Relaxed structures: Nb5N6

In Nb5N6, every Nb atom was replaced by Ta or W. Each began in the structure of Nb5N6, and the atoms and the lattice relaxed within its symmetry.

W5N6 (P63/mcm), held on the lattice of Nb5N6, relaxed in PBE (VASP):
{"group": "P6_3/mcm", "cell": {"a": 5.225, "c": 10.404}, "sites": [["N", "12k", 0, 0.3369, 0.6286], ["W", "4d", "1/3", "2/3", 0], ["W", "6g", 0, 0.3251, 0.25]]}
